Relaxed structures: Zn4P6N12O

In Zn4P6N12O, every Zn atom was replaced by Co, Cu or Hg. Each began in the structure of Zn4P6N12O, and the atoms and the lattice relaxed within its symmetry.

Zn4P6N12O (I-43m), relaxed in r2SCAN (VASP):
{"group": "I-43m", "cell": {"a": 8.016}, "sites": [["N", "24g", 0.0978, 0.3625, 0.3625], ["O", "2a", 0, 0, 0], ["P", "12d", 0, 0.25, 0.5], ["Zn", "8c", 0.1485, 0.1485, 0.8515]]}

Zn4P6N12O (I-43m), relaxed in PBEsol (VASP):
{"group": "I-43m", "cell": {"a": 8.024}, "sites": [["N", "24g", 0.0998, 0.3629, 0.3629], ["O", "2a", 0, 0, 0], ["P", "12d", 0, 0.25, 0.5], ["Zn", "8c", 0.1483, 0.1483, 0.8517]]}

Zn4P6N12O (I-43m), relaxed in BEEF-vdW (VASP):
{"group": "I-43m", "cell": {"a": 8.1}, "sites": [["N", "24g", 0.0962, 0.3619, 0.3619], ["O", "2a", 0, 0, 0], ["P", "12d", 0, 0.25, 0.5], ["Zn", "8c", 0.1493, 0.1493, 0.8507]]}

Zn4P6N12O (I-43m), relaxed in LDA (SIESTA):
{"group": "I-43m", "cell": {"a": 7.962}, "sites": [["N", "24g", 0.1025, 0.3632, 0.3632], ["O", "2a", 0, 0, 0], ["P", "12d", 0, 0.25, 0.5], ["Zn", "8c", 0.1467, 0.1467, 0.8533]]}

Co4P6N12O (I-43m), spin-polarized, not the ground state, relaxed in PBEsol (VASP):
{"group": "I-43m", "cell": {"a": 7.97}, "sites": [["Co", "8c", 0.1463, 0.1463, 0.8537], ["N", "24g", 0.1031, 0.3635, 0.3635], ["O", "2a", 0, 0, 0], ["P", "12d", 0, 0.25, 0.5]]}

Co4P6N12O (I-43m), spin-polarized, not the ground state, relaxed in BEEF-vdW (VASP):
{"group": "I-43m", "cell": {"a": 8.067}, "sites": [["Co", "8c", 0.148, 0.148, 0.852], ["N", "24g", 0.098, 0.362, 0.362], ["O", "2a", 0, 0, 0], ["P", "12d", 0, 0.25, 0.5]]}

Cu4P6N12O (I-43m), spin-polarized, relaxed in PBEsol (VASP):
{"group": "I-43m", "cell": {"a": 7.975}, "sites": [["Cu", "8c", 0.1442, 0.1442, 0.8558], ["N", "24g", 0.1027, 0.3655, 0.3655], ["O", "2a", 0, 0, 0], ["P", "12d", 0, 0.25, 0.5]]}

Cu4P6N12O (I-43m), spin-polarized, relaxed in BEEF-vdW (VASP):
{"group": "I-43m", "cell": {"a": 8.07}, "sites": [["Cu", "8c", 0.1451, 0.1451, 0.8549], ["N", "24g", 0.0977, 0.3641, 0.3641], ["O", "2a", 0, 0, 0], ["P", "12d", 0, 0.25, 0.5]]}

Hg4P6N12O (I-43m), relaxed in PBEsol (VASP):
{"group": "I-43m", "cell": {"a": 8.416}, "sites": [["Hg", "8c", 0.1517, 0.1517, 0.8483], ["N", "24g", 0.077, 0.357, 0.357], ["O", "2a", 0, 0, 0], ["P", "12d", 0, 0.25, 0.5]]}

Hg4P6N12O (I-43m), relaxed in BEEF-vdW (VASP):
{"group": "I-43m", "cell": {"a": 8.506}, "sites": [["Hg", "8c", 0.1526, 0.1526, 0.8474], ["N", "24g", 0.0722, 0.356, 0.356], ["O", "2a", 0, 0, 0], ["P", "12d", 0, 0.25, 0.5]]}

Hg4P6N12O (I-43m), relaxed in LDA (SIESTA):
{"group": "I-43m", "cell": {"a": 8.347}, "sites": [["Hg", "8c", 0.1498, 0.1498, 0.8502], ["N", "24g", 0.0797, 0.3564, 0.3564], ["O", "2a", 0, 0, 0], ["P", "12d", 0, 0.25, 0.5]]}
